Ta2NbC2Si (I4mm)

The starting structure is that of TaC (Fm-3m), with 1/3 of the Ta replaced by Nb and 1/3 of the C replaced by Si in one ordered arrangement.

Method
We optimised the atoms and lattice with plane-wave PBE in VASP, keeping the symmetry. For comparison we relaxed it with the machine-learned potential PET-OMat-S.

Computing times, on virtual CPUs of a shared server
Method | k-points | One run
PBE (VASP) | 11×11×11 | 3.5 min on 1 CPU
r2SCAN+rVV10 (VASP) | 11×11×11 | 6.8 min on 2 CPUs
PET-OMat-S | n/a | under 1 s on 1 CPU
One run is the wall time to compute the 6-atom cell from scratch, at fixed geometry with those k-points, plus any analysis of its bands, orbitals and charges, which differs between methods.

The density of states is a broadened average over interpolated bands, and can be 20% or more from the value at the Fermi level itself. The formation energy's elemental references include diamond-cubic C.

Structure
data_Ta2NbC2Si
_symmetry_space_group_name_H-M 'I4mm'
_symmetry_Int_Tables_number 107
_cell_length_a 3.093
_cell_length_b 3.093
_cell_length_c 17.756
_cell_angle_alpha 90
_cell_angle_beta 90
_cell_angle_gamma 90
loop_
_atom_site_label
_atom_site_fract_x
_atom_site_fract_y
_atom_site_fract_z
C1 0 0 0.8198
C2 0 0 0.1907
Si1 0 0 0.5391
Nb1 0 0 0.3161
Ta1 0 0 0.9409
Ta2 0 0 0.6934

Properties
Formation energy (eV/atom): PBE gives −0.351, PET-OMat-S gives −0.322
Volume per atom (Å³): PBE gives 14.16, PET-OMat-S gives 14.17
Bulk modulus (GPa): PET-OMat-S gives 195
Density of states at E_F (states/eV per atom): PBE gives 0.28

It has no band gap in PBE, and the states at the Fermi level are mainly Ta d and Nb d.

Stability
At 0 K, PET-OMat-S finds no imaginary vibration in a supercell of 24 atoms.